Relaxed structures: Cd3HgS2Se2

In Cd3HgS2Se2, one S atom in 8 (next to 2 Cd and 2 Hg) was replaced by P or Sb. All runs used one cell of 32 atoms, in which the atoms and the lattice relaxed.

Cd3HgS2Se2 (Pmm2), relaxed in r2SCAN (VASP):
{"group": "Pmm2", "cell": {"a": 4.265, "b": 4.267, "c": 12.005}, "sites": [["Cd", "1a", 0, 0, 0.9872], ["Cd", "1d", 0.5, 0.5, 0.2488], ["Cd", "1d", 0.5, 0.5, 0.7511], ["Hg", "1a", 0, 0, 0.5127], ["S", "1b", 0, 0.5, 0.6338], ["S", "1c", 0.5, 0, 0.8691], ["Se", "1b", 0, 0.5, 0.118], ["Se", "1c", 0.5, 0, 0.3793]]}

P substituting for S (next to 2 Cd and 2 Hg) in Cd3HgS2Se2 (Pmm2), 1 in 8, relaxed in r2SCAN (VASP):
{"group": "Fmm2", "cell": {"a": 8.448, "b": 17.011, "c": 24.288}, "sites": [["Cd", "8b", 0.25, 0.25, 0.2441], ["Cd", "8c", 0, 0.1228, 0.1241], ["Cd", "8c", 0, 0.1242, 0.8732], ["Cd", "8c", 0, 0.125, 0.3748], ["Cd", "8c", 0, 0.1268, 0.6254], ["Cd", "8d", 0.2484, 0, 0.2424], ["Hg", "8b", 0.25, 0.25, 0.0048], ["Hg", "8d", 0.2288, 0, 0.5098], ["P", "4a", 0, 0, 0.5718], ["S", "4a", 0, 0, 0.0634], ["S", "8c", 0, 0.2483, 0.0661], ["S", "16e", 0.2476, 0.1261, 0.1851], ["Se", "4a", 0, 0, 0.3094], ["Se", "4a", 0, 0, 0.808], ["Se", "8c", 0, 0.2499, 0.3098], ["Se", "16e", 0.248, 0.1234, 0.9396]]}

P substituting for S (next to 2 Cd and 2 Hg) in Cd3HgS2Se2 (Pmm2), 1 in 8, relaxed in PBEsol (Quantum ESPRESSO):
{"group": "Fmm2", "cell": {"a": 8.374, "b": 16.865, "c": 24.092}, "sites": [["Cd", "8b", 0.25, 0.25, 0.2439], ["Cd", "8c", 0, 0.1228, 0.1242], ["Cd", "8c", 0, 0.1244, 0.8731], ["Cd", "8c", 0, 0.1249, 0.375], ["Cd", "8c", 0, 0.1265, 0.6252], ["Cd", "8d", 0.2485, 0, 0.2423], ["Hg", "8b", 0.25, 0.25, 0.005], ["Hg", "8d", 0.231, 0, 0.5097], ["P", "4a", 0, 0, 0.5713], ["S", "4a", 0, 0, 0.0634], ["S", "8c", 0, 0.2483, 0.0661], ["S", "16e", 0.2479, 0.126, 0.185], ["Se", "4a", 0, 0, 0.3095], ["Se", "4a", 0, 0, 0.808], ["Se", "8c", 0, 0.2496, 0.3097], ["Se", "16e", 0.2477, 0.1234, 0.9398]]}

Sb substituting for S (next to 2 Cd and 2 Hg) in Cd3HgS2Se2 (Pmm2), 1 in 8, relaxed in r2SCAN (VASP):
{"group": "Fmm2", "cell": {"a": 8.488, "b": 17.201, "c": 24.397}, "sites": [["Cd", "8b", 0.25, 0.25, 0.2546], ["Cd", "8c", 0, 0.1218, 0.3743], ["Cd", "8c", 0, 0.1243, 0.1258], ["Cd", "8c", 0, 0.1256, 0.6285], ["Cd", "8c", 0, 0.1372, 0.8707], ["Cd", "8d", 0.2498, 0, 0.2568], ["Hg", "8b", 0.25, 0.25, 0.4946], ["Hg", "8d", 0.25, 0, 0.9979], ["S", "4a", 0, 0, 0.4349], ["S", "8c", 0, 0.244, 0.4336], ["S", "16e", 0.2461, 0.1267, 0.3129], ["Sb", "4a", 0, 0, 0.9284], ["Se", "4a", 0, 0, 0.1906], ["Se", "4a", 0, 0, 0.6915], ["Se", "8c", 0, 0.2488, 0.1903], ["Se", "16e", 0.2466, 0.1267, 0.5622]]}

Sb substituting for S (next to 2 Cd and 2 Hg) in Cd3HgS2Se2 (Pmm2), 1 in 8, relaxed in PBEsol (Quantum ESPRESSO):
{"group": "Fmm2", "cell": {"a": 8.417, "b": 17.058, "c": 24.191}, "sites": [["Cd", "8b", 0.25, 0.25, 0.2452], ["Cd", "8c", 0, 0.1218, 0.1258], ["Cd", "8c", 0, 0.1242, 0.3744], ["Cd", "8c", 0, 0.1258, 0.8715], ["Cd", "8c", 0, 0.137, 0.6292], ["Cd", "8d", 0.2499, 0, 0.243], ["Hg", "8b", 0.25, 0.25, 0.0057], ["Hg", "8d", 0.2477, 0, 0.0019], ["S", "4a", 0, 0, 0.0651], ["S", "8c", 0, 0.2441, 0.0663], ["S", "16e", 0.2462, 0.1266, 0.187], ["Sb", "4a", 0, 0, 0.5713], ["Se", "4a", 0, 0, 0.3094], ["Se", "4a", 0, 0, 0.8086], ["Se", "8c", 0, 0.2486, 0.3097], ["Se", "16e", 0.2464, 0.1267, 0.9381]]}
